Lu4Pt4AlGa (C2/m)

Lu4Pt4AlGa was derived from Lu2Ni2Al (Immm) by replacing Ni by Pt, then replacing 50% of the Al by Ga in an ordered pattern.

r2SCAN: meta-GGA DFT (our DFT code), gave the structure
HSE06: hybrid DFT (our DFT code), relaxed for itself
PBEsol: plane-wave DFT (our DFT code), relaxed for itself
MACE-MPA-0: machine-learned potential, relaxed for itself

Computing times, on virtual CPUs of a shared AMD EPYC server
Method | k-points | One run
r2SCAN (our DFT code) | 7×7×5 | 2.7 min on 1 CPU
PBEsol (our DFT code) | 7×7×5 | 1.9 min on 1 CPU
MS-B86bl (VASP) | 7×7×5 | not given
r2SCAN+SOC (our DFT code) | 7×7×5 | 2 min on 4 CPUs
HSE06 (our DFT code) | 7×7×5 | 2.5 min on 12 CPUs
HISS (our DFT code) | 7×7×5 | 2.5 min on 12 CPUs
MACE-MPA-0 | n/a | under 1 s on 1 CPU
One run is the wall time to compute the 10-atom cell from scratch, at fixed geometry with those k-points, plus any analysis of its bands, orbitals and charges, which differs between methods.

HSE06 tends to make a metal's bands too wide and its moments too large, so a GGA is often nearer to measurement. The density of states is a broadened average over interpolated bands, and can be 20% or more from the value at the Fermi level itself.

data_Lu4Pt4AlGa
_symmetry_space_group_name_H-M 'C2/m'
_symmetry_Int_Tables_number 12
_cell_length_a 7.021
_cell_length_b 8.277
_cell_length_c 7.023
_cell_angle_alpha 90
_cell_angle_beta 105.08
_cell_angle_gamma 90
loop_
_atom_site_label
_atom_site_fract_x
_atom_site_fract_y
_atom_site_fract_z
Ga1 0 0.5 0.5
Al1 0 0 0
Pt1 0.1165 0 0.3759
Pt2 0.3757 0 0.115
Lu1 0.2509 0.3017 0.2515

Property | r2SCAN | HSE06 | PBEsol | MACE-MPA-0
Formation energy (eV/atom) | −1.224 | −1.281 | −1.114 | −1.172
Volume per atom (Å³) | 19.70 | 19.96 | 19.35 | 19.96
Bulk modulus (GPa) | n/a | n/a | 133 | 119
Density of states within 0.4 eV of E_F (states/eV per atom) | 0.56 | 0.46 | 0.61 | n/a
Shear modulus (GPa) | n/a | n/a | 47 | 39
Debye temperature from elasticity (K) | n/a | n/a | 232 | 212

It has no band gap in r2SCAN. It has none in HSE06 or HISS either.

At 0 K, r2SCAN finds no imaginary vibration at the zone centre.